Relaxed structures: YPt2Pb

Superlattices of YPt2Pb and YPt2Ge were built with (0001) interfaces. Each has n planes of Pb and then n of Ge, and n was varied. Each stands free: its atoms and lattice relaxed, so the two kinds of layer share one in-plane lattice. The two pure crystals are given unstrained, in the same structure.

Y2Pt4PbGe (P-3m1), 1 + 1 superlattice, relaxed in PBEsol (GPAW):
{"group": "P-3m1", "cell": {"a": 4.464, "c": 9.001}, "sites": [["Ge", "1a", 0, 0, 0], ["Pb", "1b", 0, 0, 0.5], ["Pt", "2d", "1/3", "2/3", 0.6006], ["Pt", "2d", "1/3", "2/3", 0.9194], ["Y", "2d", "1/3", "2/3", 0.2441]]}

Y2Pt4PbGe (P-6m2), 2 + 2 superlattice, relaxed in PBEsol (GPAW):
{"group": "P-6m2", "cell": {"a": 4.465, "c": 18.008}, "sites": [["Ge", "2g", 0, 0, 0.1202], ["Pb", "2g", 0, 0, 0.3709], ["Pt", "2h", "1/3", "2/3", 0.1626], ["Pt", "2h", "1/3", "2/3", 0.3218], ["Pt", "2i", "2/3", "1/3", 0.0818], ["Pt", "2i", "2/3", "1/3", 0.4224], ["Y", "1c", "1/3", "2/3", 0], ["Y", "1d", "1/3", "2/3", 0.5], ["Y", "2i", "2/3", "1/3", 0.2431]]}

YPt2Ge (P63/mmc), relaxed in PBEsol (GPAW):
{"group": "P6_3/mmc", "cell": {"a": 4.329, "c": 8.984}, "sites": [["Ge", "2a", 0, 0, 0], ["Pt", "4f", "1/3", "2/3", 0.5835], ["Y", "2c", "1/3", "2/3", 0.25]]}
